Relaxed structures: CO

In CO, every O atom was replaced by S, Se or Te. Each began in the structure of CO, and the atoms and the lattice relaxed within its symmetry.

CO (P213), relaxed in rVV10 (our DFT code):
{"group": "P2_13", "cell": {"a": 5.427}, "sites": [["C", "4a", 0.2121, 0.7121, 0.7879], ["O", "4a", 0.1671, 0.1671, 0.1671]]}

CO (P213), relaxed in vdW-DF3-opt2 (Quantum ESPRESSO):
{"group": "P2_13", "cell": {"a": 5.441}, "sites": [["C", "4a", 0.2129, 0.7129, 0.7871], ["O", "4a", 0.1667, 0.1667, 0.1667]]}

CO (P213), relaxed in vdW-DF-C09 (SIESTA):
{"group": "P2_13", "cell": {"a": 5.175}, "sites": [["C", "4a", 0.2121, 0.7121, 0.7879], ["O", "4a", 0.1585, 0.1585, 0.1585]]}

CSe (P213), unstable to distortion according to a learned potential, relaxed in rVV10 (our DFT code):
{"group": "P2_13", "cell": {"a": 5.92}, "sites": [["C", "4a", 0.0525, 0.5525, 0.9475], ["Se", "4a", 0.2189, 0.7189, 0.7811]]}

CSe (P213), unstable to distortion according to a learned potential, relaxed in rev-vdW-DF2 (VASP):
{"group": "P2_13", "cell": {"a": 5.706}, "sites": [["C", "4a", 0.0458, 0.5458, 0.9542], ["Se", "4a", 0.2197, 0.7197, 0.7803]]}

CSe (P213), unstable to distortion according to a learned potential, relaxed in r2SCAN+rVV10 (VASP):
{"group": "P2_13", "cell": {"a": 6.126}, "sites": [["C", "4a", 0.0593, 0.5593, 0.9407], ["Se", "4a", 0.2176, 0.7176, 0.7824]]}

CSe (P213), unstable to distortion according to a learned potential, relaxed in vdW-DF-C09 (SIESTA):
{"group": "P2_13", "cell": {"a": 5.539}, "sites": [["C", "4a", 0.0389, 0.5389, 0.9611], ["Se", "4a", 0.2241, 0.7241, 0.7759]]}

CTe (P213), unstable to distortion according to a learned potential, relaxed in rVV10 (our DFT code):
{"group": "P2_13", "cell": {"a": 5.527}, "sites": [["C", "4a", 0.0265, 0.5265, 0.9735], ["Te", "4a", 0.2414, 0.2414, 0.2414]]}

CTe (P213), unstable to distortion according to a learned potential, relaxed in rev-vdW-DF2 (VASP):
{"group": "P2_13", "cell": {"a": 5.372}, "sites": [["C", "4a", 0.0381, 0.5381, 0.9619], ["Te", "4a", 0.2217, 0.2217, 0.2217]]}

CTe (P213), unstable to distortion according to a learned potential, relaxed in vdW-DF3-opt2 (Quantum ESPRESSO):
{"group": "P2_13", "cell": {"a": 5.401}, "sites": [["C", "4a", 0.0356, 0.5356, 0.9644], ["Te", "4a", 0.2237, 0.2237, 0.2237]]}

CTe (P213), unstable to distortion according to a learned potential, relaxed in r2SCAN+rVV10 (VASP):
{"group": "P2_13", "cell": {"a": 5.342}, "sites": [["C", "4a", 0.0406, 0.5406, 0.9594], ["Te", "4a", 0.2225, 0.2225, 0.2225]]}
